Relaxed structures: TiVSi4

In TiVSi4, one V atom in 4 was replaced by Cr or W. All runs used one cell of 24 atoms, in which the atoms and the lattice relaxed.

Cr substituting for V in TiVSi4 (P21/m), 1 in 4, relaxed in r2SCAN (VASP):
24
Lattice="0.0155 -7.1766 0.0039 6.7367 -3.6029 -0.0206 -1.7481 3.5884 6.6492" pbc="T T T"
Si 0.743 -4.487 0.183
Si 0.796 -0.886 0.39
Si 3.131 -6.281 0.829
Si 3.137 -2.717 0.827
Ti 4.993 -8.088 1.312
Ti 5.034 -4.508 1.307
Cr 0.906 -6.072 2.021
V 0.895 -2.815 2.016
Si 2.73 -4.497 2.499
Si 2.561 -0.885 2.451
Si 5.168 -6.284 3.109
Si 5.026 -2.731 3.184
Si 0.007 -0.866 3.374
Si -0.135 -4.511 3.523
Si 2.27 -6.278 4.123
Si 2.381 -2.72 4.159
V 4.129 -4.644 4.622
V 4.071 -0.797 4.588
Ti -0.003 -2.714 5.322
Ti -0.061 0.88 5.306
Si 1.857 -4.509 5.801
Si 1.843 -0.902 5.781
Si 4.237 -2.697 6.337
Si 4.267 -6.32 6.453

Cr substituting for V in TiVSi4 (P21/m), 1 in 4, relaxed in PBEsol (VASP):
24
Lattice="0.0211 -7.1807 0.0063 6.6773 -3.6104 -0.0295 -1.7449 3.5897 6.6216" pbc="T T T"
Si 0.757 -4.487 0.185
Si 0.801 -0.886 0.392
Si 3.11 -6.288 0.822
Si 3.118 -2.724 0.821
Ti 4.958 -8.096 1.304
Ti 4.999 -4.517 1.297
Cr 0.879 -6.073 2.005
V 0.885 -2.82 2.009
Si 2.543 -0.89 2.439
Si 2.706 -4.507 2.485
Si 5.109 -6.294 3.075
Si 4.943 -2.735 3.176
Si 0.016 -0.866 3.362
Si -0.121 -4.513 3.516
Si 2.241 -6.284 4.102
Si 2.369 -2.727 4.144
V 4.103 -4.672 4.601
V 4.039 -0.784 4.564
Ti -0.012 -2.718 5.294
Ti -0.082 0.881 5.283
Si 1.83 -4.516 5.775
Si 1.813 -0.904 5.753
Si 4.166 -2.706 6.276
Si 4.206 -6.327 6.426

W substituting for V in TiVSi4 (P21/m), 1 in 4, relaxed in r2SCAN (VASP):
24
Lattice="0 -7.125 0 6.8459 -3.5625 -0.0048 -1.7529 3.5625 6.7138" pbc="T T T"
Si 0.74 -4.447 0.2
Si 0.74 -0.897 0.2
Si 3.247 -6.234 0.843
Si 3.184 -2.672 0.835
Ti 5.091 -8.031 1.328
Ti 5.091 -4.437 1.328
V 0.916 -2.672 2.05
W 0.972 -6.234 2.069
Si 2.772 -4.421 2.528
Si 2.772 -0.923 2.528
Si 5.127 -6.234 3.197
Si 5.191 -2.672 3.165
Si -0.139 -4.428 3.55
Si -0.139 -0.915 3.55
Si 2.451 -6.234 4.231
Si 2.317 -2.672 4.184
V 4.167 -4.354 4.662
V 4.167 -0.99 4.662
Ti -0.008 -2.672 5.387
Ti 0.029 0.891 5.369
Si 1.903 -4.446 5.865
Si 1.903 -0.898 5.865
Si 4.294 -6.234 6.404
Si 4.328 -2.672 6.511

W substituting for V in TiVSi4 (P21/m), 1 in 4, relaxed in PBEsol (VASP):
24
Lattice="0 -7.1393 0 6.7624 -3.5696 -0.0224 -1.7488 3.5696 6.6868" pbc="T T T"
Si 0.75 -4.453 0.2
Si 0.75 -0.901 0.2
Si 3.212 -6.247 0.835
Si 3.149 -2.677 0.821
Ti 5.037 -8.047 1.313
Ti 5.037 -4.447 1.313
V 0.88 -2.677 2.03
W 0.938 -6.247 2.053
Si 2.732 -4.425 2.507
Si 2.732 -0.929 2.507
Si 5.11 -2.677 3.121
Si 5.017 -6.247 3.188
Si -0.128 -4.432 3.539
Si -0.128 -0.923 3.539
Si 2.429 -6.247 4.208
Si 2.267 -2.677 4.158
V 4.124 -4.336 4.636
V 4.124 -1.019 4.636
Ti 0.013 0.892 5.336
Ti -0.039 -2.677 5.361
Si 1.858 -4.453 5.831
Si 1.858 -0.902 5.831
Si 4.202 -6.247 6.332
Si 4.239 -2.677 6.479
